Relaxed structures: InGaPSb

The Ga and In atoms of InGaPSb were arranged in different patterns on the sites that they share. All patterns used one cell of 16 atoms with 8 of these sites, and the atoms and the lattice relaxed.

InGaPSb (Ima2), relaxed in PBE (VASP):
{"group": "Ima2", "cell": {"a": 8.577, "b": 8.602, "c": 12.199}, "sites": [["Ga", "4a", 0, 0, 0.8873], ["Ga", "4b", 0.25, 0.7489, 0.6111], ["In", "4a", 0, 0, 0.3894], ["In", "4b", 0.25, 0.2495, 0.6129], ["P", "8c", 0.0099, 0.7392, 0.5], ["Sb", "4b", 0.25, 0.5092, 0.2538], ["Sb", "4b", 0.25, 0.5094, 0.7455]]}

InGaPSb (Pm), relaxed in PBE (VASP):
{"group": "Pm", "cell": {"a": 7.46, "b": 4.29, "c": 7.481, "beta": 109.71}, "sites": [["Ga", "1a", 0.1378, 0, 0.3634], ["Ga", "1b", 0.6129, 0.5, 0.3859], ["In", "1a", 0.637, 0, 0.8585], ["In", "1b", 0.1114, 0.5, 0.8884], ["P", "1a", 0.0054, 0, 0.0171], ["P", "1a", 0.4946, 0, 0.4848], ["Sb", "1b", 0.5041, 0.5, 0.0127], ["Sb", "1b", 0.9969, 0.5, 0.4891]]}

InGaPSb (I-4m2), relaxed in PBE (VASP):
{"group": "I-4m2", "cell": {"a": 8.587, "c": 12.219}, "sites": [["Ga", "8i", 0, 0.2487, 0.8874], ["In", "8i", 0, 0.2496, 0.3893], ["P", "8g", 0.2392, 0.2392, 0], ["Sb", "2c", 0, 0.5, 0.25], ["Sb", "2d", 0, 0.5, 0.75], ["Sb", "4e", 0, 0, 0.242]]}
